Relaxed structures: Cu2HgSiS4

In Cu2HgSiS4, one Hg atom in 4 was replaced by Zr, Hf or Re. All runs used one cell of 32 atoms, in which the atoms and the lattice relaxed.

Zr substituting for Hg in Cu2HgSiS4 (Pmn21), 1 in 4, relaxed in HSE06:
32
Lattice="0 6.6657 6.3816 0 -6.3874 6.0979 7.7453 -0.1391 -6.2398" pbc="T T T"
Cu 6.169 1.785 -2.888
S 3.849 -1.959 -1.047
S 6.047 1.105 -0.689
Cu 5.943 -1.26 -0.141
Cu 2.008 -1.198 0.121
Hg 3.784 2.219 0.112
S 0 1.099 1.901
S 5.551 -0.897 2.152
Zr 0 -1.973 2.366
S 2.258 -0.961 2.404
S 4.031 -4.077 2.504
S 5.487 5.566 2.546
S 3.714 2.449 2.645
Si 4.008 -2.007 3.048
Cu 5.671 1.204 3.097
Si 3.738 4.519 3.19
Cu 1.576 1.924 3.352
S 1.785 -5.448 5.229
S 3.896 -1.82 5.192
S 0 -2.442 5.308
S 5.96 1.079 5.371
S 1.698 1.244 5.551
Si 0 -4.532 5.99
Cu 1.802 -1.121 6.099
S 0 4.35 6.234
Cu 5.737 -1.059 6.361
Si 0 2.192 6.407
Hg 3.961 2.358 6.352
S 2.195 -0.758 8.392
S 0 2.157 8.565
Hg 0 -2.31 9.324
Cu 2.074 1.344 9.337

Zr substituting for Hg in Cu2HgSiS4 (Pmn21), 1 in 4, relaxed in PBEsol:
32
Lattice="0 6.5374 6.287 0 -6.2757 6.0191 7.6135 -0.1309 -6.1531" pbc="T T T"
Cu 6.054 1.728 -2.848
S 3.795 -1.888 -0.981
S 5.926 1.021 -0.725
Cu 5.852 -1.224 -0.143
Cu 1.965 -1.186 0.145
Hg 3.75 2.161 0.125
S 0 1.056 1.907
S 5.569 -0.888 2.117
Zr 0 -1.855 2.338
S 2.281 -0.869 2.347
S 3.954 -4.065 2.502
S 5.332 5.538 2.481
S 3.66 2.341 2.636
Si 3.977 -1.978 3.02
Cu 5.616 1.182 3.042
Si 3.636 4.428 3.154
Cu 1.559 1.859 3.306
S 1.772 -5.385 5.141
S 0 -2.328 5.215
S 3.818 -1.757 5.172
S 5.841 1.021 5.275
S 1.687 1.152 5.428
Si 0 -4.436 5.899
Cu 1.762 -1.093 6.01
S 0 4.309 6.089
Cu 5.648 -1.055 6.298
Si 0 2.141 6.294
Hg 3.864 2.292 6.278
S 2.045 -0.757 8.27
S 0 2.138 8.461
Hg 0 -2.304 9.208
Cu 1.997 1.313 9.195

Zr substituting for Hg in Cu2HgSiS4 (Pmn21), 1 in 4, relaxed in r2SCAN:
32
Lattice="0 6.5906 6.3503 0 -6.3237 6.0764 7.7224 -0.1335 -6.2133" pbc="T T T"
Cu 6.123 1.747 -2.89
S 3.845 -1.906 -1.022
S 6.033 1.061 -0.725
Cu 5.926 -1.231 -0.141
Cu 1.995 -1.201 0.123
Hg 3.79 2.17 0.129
S 0 1.113 1.915
S 5.575 -0.886 2.133
Zr 0 -1.922 2.377
S 2.285 -0.927 2.362
S 4.005 -4.062 2.528
S 5.438 5.53 2.499
S 3.717 2.396 2.665
Si 4.011 -1.976 3.044
Cu 5.686 1.191 3.082
Si 3.711 4.481 3.181
Cu 1.6 1.88 3.323
S 1.772 -5.409 5.197
S 3.878 -1.772 5.191
S 0 -2.366 5.299
S 5.951 1.048 5.334
S 1.689 1.195 5.488
Si 0 -4.47 5.966
Cu 1.796 -1.098 6.072
S 0 4.318 6.192
Cu 5.728 -1.067 6.336
Hg 3.932 2.303 6.342
Si 0 2.153 6.369
S 2.148 -0.753 8.347
S 0 2.116 8.531
Hg 0 -2.319 9.317
Cu 2.036 1.324 9.296

Hf substituting for Hg in Cu2HgSiS4 (Pmn21), 1 in 4, relaxed in HSE06:
32
Lattice="0 6.6649 6.3826 0 -6.3877 6.0994 7.7451 -0.1386 -6.241" pbc="T T T"
Cu 6.176 1.79 -2.887
S 3.852 -1.958 -1.049
S 6.05 1.111 -0.685
Cu 5.947 -1.258 -0.149
Cu 2.019 -1.186 0.114
Hg 3.784 2.224 0.115
S 0 1.101 1.895
S 5.532 -0.895 2.142
Hf 0 -2.002 2.375
S 2.237 -0.981 2.413
S 4.036 -4.081 2.506
S 3.71 2.445 2.648
S 5.509 5.545 2.554
Si 4.002 -2.011 3.048
Cu 5.661 1.197 3.099
Si 3.744 4.515 3.19
Cu 1.57 1.929 3.354
S 1.787 -5.446 5.229
S 3.894 -1.82 5.192
S 0 -2.44 5.286
S 5.958 1.08 5.37
S 1.695 1.25 5.556
Si 0 -4.533 5.986
Cu 1.798 -1.119 6.092
S 0 4.361 6.257
Cu 5.726 -1.047 6.355
Si 0 2.2 6.412
Hg 3.961 2.362 6.356
S 2.213 -0.756 8.383
S 0 2.154 8.577
Hg 0 -2.304 9.333
Cu 2.085 1.336 9.34

Hf substituting for Hg in Cu2HgSiS4 (Pmn21), 1 in 4, relaxed in PBEsol:
32
Lattice="0 6.5451 6.2907 0 -6.2725 6.0112 7.6041 -0.1363 -6.1509" pbc="T T T"
Cu 6.082 1.751 -2.832
S 3.795 -1.893 -0.982
S 5.921 1.026 -0.717
Cu 5.855 -1.224 -0.15
Cu 1.973 -1.181 0.14
Hg 3.746 2.161 0.135
S 0 1.033 1.902
S 5.547 -0.875 2.105
Hf 0 -1.867 2.317
S 2.26 -0.898 2.355
S 3.971 -4.072 2.503
S 5.344 5.511 2.495
S 3.633 2.336 2.643
Si 3.976 -1.987 3.02
Cu 5.598 1.188 3.041
Si 3.629 4.422 3.16
Cu 1.522 1.888 3.319
S 1.774 -5.384 5.131
S 0 -2.328 5.183
S 3.81 -1.757 5.169
S 5.83 1.025 5.271
S 1.683 1.162 5.434
Si 0 -4.439 5.888
Cu 1.749 -1.088 6.001
S 0 4.326 6.1
Cu 5.631 -1.045 6.291
Si 0 2.156 6.298
Hg 3.858 2.298 6.286
S 2.057 -0.739 8.256
S 0 2.16 8.471
Hg 0 -2.275 9.185
Cu 2.006 1.324 9.192

Hf substituting for Hg in Cu2HgSiS4 (Pmn21), 1 in 4, relaxed in r2SCAN:
32
Lattice="0 6.5948 6.3501 0 -6.3246 6.0726 7.7145 -0.1351 -6.2113" pbc="T T T"
Cu 6.132 1.761 -2.884
S 3.843 -1.907 -1.021
S 6.028 1.067 -0.722
Cu 5.928 -1.23 -0.15
Cu 2.001 -1.191 0.121
Hg 3.786 2.173 0.134
S 0 1.11 1.909
S 5.542 -0.875 2.119
Hf 0 -1.956 2.365
S 2.25 -0.958 2.377
S 4.012 -4.066 2.529
S 5.464 5.502 2.516
S 3.703 2.394 2.668
Si 4.002 -1.982 3.045
Cu 5.668 1.19 3.085
Si 3.712 4.478 3.184
Cu 1.583 1.896 3.327
S 1.773 -5.41 5.193
S 3.872 -1.772 5.191
S 0 -2.367 5.265
S 5.941 1.049 5.332
S 1.686 1.202 5.489
Si 0 -4.472 5.959
Cu 1.786 -1.095 6.061
S 0 4.33 6.209
Cu 5.713 -1.056 6.332
Hg 3.929 2.308 6.345
Si 0 2.162 6.369
S 2.172 -0.74 8.33
S 0 2.123 8.54
Hg 0 -2.3 9.304
Cu 2.046 1.325 9.296

Re substituting for Hg in Cu2HgSiS4 (Pmn21), 1 in 4, spin-polarized, relaxed in HSE06:
32
Lattice="0 6.5694 6.2519 0 -6.5179 6.1999 7.516 -0.0258 -6.2259" pbc="T T T"
Cu 5.683 1.121 -3.107
S 3.734 -1.91 -0.988
S 5.827 1.031 -0.794
Cu 5.746 -1.207 -0.043
Hg 3.753 2.296 0.035
Cu 1.82 -1.155 0.132
S 0 2.069 2.044
S 5.371 -0.982 2.26
S 1.88 -1.091 2.427
S 3.789 -4.122 2.543
S 5.636 5.452 2.453
S 3.727 2.422 2.569
Re 0 -2.433 2.916
Si 3.716 -2.059 3.112
Cu 1.833 1.146 3.119
Si 3.8 4.485 3.138
Cu 5.599 1.198 3.161
S 3.782 -1.884 5.238
S 0 -2.402 5.279
S 1.694 -5.51 5.421
S 5.822 1.034 5.447
S 1.689 1.057 5.432
S 0 4.16 5.662
Si 0 -4.401 6.104
Cu 1.77 -1.182 6.183
Si 0 2.088 6.197
Hg 3.763 2.321 6.261
Cu 5.696 -1.129 6.358
S 0 1.959 8.37
S 2.145 -0.956 8.486
Hg 0 -2.127 9.306
Cu 1.918 1.224 9.387

Re substituting for Hg in Cu2HgSiS4 (Pmn21), 1 in 4, spin-polarized, relaxed in r2SCAN:
32
Lattice="0 6.4796 6.2411 0 -6.4198 6.1798 7.5137 -0.0299 -6.2105" pbc="T T T"
Cu 5.678 1.078 -3.112
S 3.73 -1.846 -0.974
S 5.827 1 -0.828
Cu 5.734 -1.187 -0.033
Cu 1.82 -1.138 0.136
Hg 3.755 2.249 0.061
S 0 1.998 2.054
S 5.361 -0.937 2.222
S 1.864 -1.088 2.403
S 5.65 5.362 2.433
S 3.797 -4.101 2.566
S 3.717 2.349 2.597
Re 0 -2.404 2.947
Si 3.72 -2.018 3.107
Cu 1.836 1.108 3.099
Cu 5.619 1.201 3.144
Si 3.794 4.431 3.138
S 3.784 -1.816 5.236
S 0 -2.305 5.301
S 1.688 -5.439 5.377
S 1.686 1.03 5.383
S 5.826 1.01 5.408
S 0 4.144 5.658
Si 0 -4.332 6.093
Cu 1.78 -1.157 6.177
Si 0 2.06 6.166
Cu 5.694 -1.108 6.346
Hg 3.758 2.279 6.272
S 0 1.923 8.346
S 2.153 -0.907 8.433
Hg 0 -2.073 9.289
Cu 1.895 1.231 9.354
